Relaxed structures: Cd4S3Te

Films of Cd4S3Te with (11-20) faces were cut to different thicknesses. Each has the bulk's composition, and bare surfaces. Indices refer to the conventional cell of the ordered crystal (R-3m). The in-plane lattice was held at the bulk's, and all atoms relaxed.

The (11-20) surface of Cd4S3Te (R-3m), 3.9 Å film, relaxed in r2SCAN:
16
Lattice="13.2698 -0.0242 0 -1.1659 6.7485 0 0 0 14.9478" pbc="T T F"
Te -0.583 3.374 5.966
S 6.635 -0.012 6.45
S 3.038 1.71 6.467
S 9.066 5.014 6.467
Cd 11.431 0.641 7.003
Cd 7.836 2.466 7.025
Cd 4.268 4.259 7.025
Cd 0.673 6.083 7.003
Cd 4.851 0.884 7.923
Cd 1.256 2.709 7.945
Cd 10.848 4.016 7.945
Cd 7.253 5.84 7.923
S 9.649 1.64 8.481
S 6.052 3.362 8.498
S 2.455 5.084 8.481
Te 0 0 8.982

The (11-20) surface of Cd4S3Te (R-3m), 3.9 Å film, relaxed in PBEsol:
16
Lattice="13.2114 0 0 -1.1486 6.6487 0 0 0 14.9478" pbc="T T F"
Te -0.574 3.324 5.995
S 6.606 0 6.45
S 3.018 1.709 6.474
S 9.044 4.94 6.474
Cd 11.386 0.652 6.982
Cd 7.81 2.443 7.036
Cd 4.253 4.206 7.036
Cd 0.677 5.996 6.982
Cd 4.828 0.882 7.912
Cd 7.235 5.767 7.912
Cd 1.251 2.672 7.966
Cd 10.812 3.977 7.966
S 9.619 1.616 8.473
S 6.031 3.324 8.498
S 2.444 5.033 8.473
Te 0 0 8.952

The (11-20) surface of Cd4S3Te (R-3m), 5.8 Å film, relaxed in r2SCAN:
24
Lattice="13.2698 -0.0242 0 -1.1659 6.7485 0 0 0 16.8955" pbc="T T F"
Te -0.583 3.374 6.247
Cd 11.207 0.547 6.522
Cd 0.897 6.177 6.522
S 6.635 -0.012 6.571
S 3.162 1.846 6.563
S 8.942 4.878 6.563
Cd 7.803 2.42 6.706
Cd 4.301 4.304 6.706
Te 0 0 8.448
Cd 4.889 0.895 8.448
S 9.614 1.569 8.448
Cd 1.366 2.671 8.448
S 6.052 3.362 8.448
Cd 10.738 4.054 8.448
S 2.49 5.155 8.448
Cd 7.215 5.829 8.448
Cd 7.803 2.42 10.189
Cd 4.301 4.304 10.189
S 6.635 -0.012 10.324
S 3.162 1.846 10.332
S 8.942 4.878 10.332
Cd 11.207 0.547 10.373
Cd 0.897 6.177 10.373
Te -0.583 3.374 10.649

The (11-20) surface of Cd4S3Te (R-3m), 5.8 Å film, relaxed in PBEsol:
24
Lattice="13.2114 0 0 -1.1486 6.6487 0 0 0 16.8955" pbc="T T F"
Te -0.574 3.324 6.303
Cd 11.164 0.572 6.523
Cd 0.899 6.077 6.523
S 6.606 0 6.6
S 3.142 1.834 6.581
S 8.921 4.815 6.581
Cd 7.779 2.393 6.722
Cd 4.284 4.255 6.722
Te 0 0 8.448
Cd 4.865 0.894 8.448
S 9.586 1.556 8.448
Cd 1.388 2.632 8.448
S 6.031 3.324 8.448
Cd 10.675 4.017 8.448
S 2.477 5.093 8.448
Cd 7.198 5.755 8.448
Cd 7.779 2.393 10.173
Cd 4.284 4.255 10.173
S 6.606 0 10.296
S 3.142 1.834 10.315
S 8.921 4.815 10.315
Cd 11.164 0.572 10.372
Cd 0.899 6.077 10.372
Te -0.574 3.324 10.593

The (11-20) surface of Cd4S3Te (R-3m), 7.8 Å film, relaxed in r2SCAN:
32
Lattice="13.2698 -0.0242 0 -1.1659 6.7485 0 0 0 18.8433" pbc="T T F"
Te -0.583 3.374 5.775
S 3.223 1.706 6.46
S 8.881 5.019 6.46
S 6.635 -0.012 6.558
Cd 11.235 0.662 6.695
Cd 0.869 6.062 6.695
Cd 7.734 2.442 6.85
Cd 4.369 4.283 6.85
Cd 1.266 2.657 7.794
Cd 10.838 4.068 7.794
Cd 4.844 0.832 8.248
Cd 7.26 5.892 8.248
S 9.597 1.736 8.384
S 2.507 4.988 8.384
Te 0 0 8.501
S 6.052 3.362 8.538
S 6.635 -0.012 10.305
Te -0.583 3.374 10.342
S 3.089 1.614 10.459
S 9.014 5.11 10.459
Cd 7.843 2.518 10.596
Cd 4.261 4.206 10.596
Cd 11.421 0.693 11.049
Cd 0.683 6.031 11.049
Cd 4.952 0.908 11.993
Cd 7.152 5.816 11.993
Cd 1.452 2.688 12.148
Cd 10.652 4.037 12.148
S 6.052 3.362 12.286
S 9.464 1.645 12.384
S 2.64 5.08 12.384
Te 0 0 13.068

The (11-20) surface of Cd4S3Te (R-3m), 7.8 Å film, relaxed in PBEsol:
32
Lattice="13.2114 0 0 -1.1486 6.6487 0 0 0 18.8433" pbc="T T F"
Te -0.574 3.324 5.868
S 3.203 1.701 6.5
S 8.86 4.948 6.5
S 6.606 0 6.586
Cd 11.197 0.682 6.725
Cd 0.866 5.967 6.725
Cd 7.719 2.428 6.881
Cd 4.344 4.221 6.881
Cd 1.281 2.625 7.867
Cd 10.781 4.024 7.867
Cd 4.831 0.836 8.26
Cd 7.232 5.812 8.26
S 9.559 1.703 8.423
S 2.504 4.946 8.423
Te 0 0 8.541
S 6.031 3.324 8.557
S 6.606 0 10.286
Te -0.574 3.324 10.303
S 3.079 1.622 10.42
S 8.984 5.027 10.42
Cd 7.806 2.488 10.583
Cd 4.257 4.161 10.583
Cd 11.356 0.699 10.976
Cd 0.707 5.949 10.976
Cd 4.918 0.897 11.962
Cd 7.144 5.752 11.962
Cd 1.44 2.642 12.118
Cd 10.623 4.007 12.118
S 9.434 1.624 12.343
S 6.031 3.324 12.257
S 2.628 5.025 12.343
Te 0 0 12.975

The (11-20) surface of Cd4S3Te (R-3m), 9.7 Å film, relaxed in r2SCAN:
40
Lattice="13.2698 -0.0242 0 -1.1659 6.7485 0 0 0 20.7911" pbc="T T F"
Te -0.583 3.374 5.939
Cd 11.161 0.577 6.529
S 3.24 1.797 6.515
S 8.864 4.927 6.515
Cd 0.943 6.148 6.529
S 6.635 -0.012 6.627
Cd 7.725 2.432 6.778
Cd 4.379 4.292 6.778
Cd 1.296 2.681 8.016
Cd 10.808 4.044 8.016
Te 0 0 8.327
Cd 4.878 0.885 8.415
S 9.602 1.671 8.395
S 2.502 5.053 8.395
Cd 7.226 5.84 8.415
S 6.052 3.362 8.517
S 6.635 -0.012 10.396
Cd 11.192 0.676 10.396
S 3.212 1.661 10.396
Cd 7.865 2.495 10.396
Te -0.583 3.374 10.396
Cd 4.239 4.229 10.396
S 8.892 5.063 10.396
Cd 0.912 6.048 10.396
S 6.052 3.362 12.274
Cd 4.878 0.885 12.376
S 9.602 1.671 12.396
S 2.502 5.053 12.396
Cd 7.226 5.84 12.376
Te 0 0 12.464
Cd 1.296 2.681 12.775
Cd 10.808 4.044 12.775
Cd 7.725 2.432 14.013
Cd 4.379 4.292 14.013
S 6.635 -0.012 14.164
Cd 11.161 0.577 14.262
S 3.24 1.797 14.276
S 8.864 4.927 14.276
Cd 0.943 6.148 14.262
Te -0.583 3.374 14.852

The (11-20) surface of Cd4S3Te (R-3m), 9.7 Å film, relaxed in PBEsol:
40
Lattice="13.2114 0 0 -1.1486 6.6487 0 0 0 20.7911" pbc="T T F"
Te -0.574 3.324 6.138
Cd 11.139 0.612 6.566
S 3.227 1.783 6.568
S 8.836 4.866 6.568
Cd 0.923 6.037 6.566
S 6.606 0 6.662
Cd 7.706 2.418 6.802
Cd 4.357 4.231 6.802
Cd 1.37 2.627 8.154
Cd 10.693 4.022 8.154
Te 0 0 8.389
Cd 4.863 0.885 8.424
S 9.551 1.624 8.43
S 2.512 5.025 8.43
Cd 7.199 5.764 8.424
S 6.031 3.324 8.535
S 6.606 0 10.396
Cd 11.125 0.68 10.396
S 3.156 1.709 10.396
Cd 7.817 2.447 10.396
Te -0.574 3.324 10.396
Cd 4.246 4.201 10.396
S 8.907 4.94 10.396
Cd 0.938 5.969 10.396
S 6.031 3.324 12.256
Te 0 0 12.402
Cd 4.863 0.885 12.367
S 9.551 1.624 12.361
S 2.512 5.025 12.361
Cd 7.199 5.764 12.367
Cd 1.37 2.627 12.637
Cd 10.693 4.022 12.637
Cd 7.706 2.418 13.989
Cd 4.357 4.231 13.989
S 6.606 0 14.129
Cd 11.139 0.612 14.225
S 3.227 1.783 14.223
S 8.836 4.866 14.223
Cd 0.923 6.037 14.225
Te -0.574 3.324 14.653
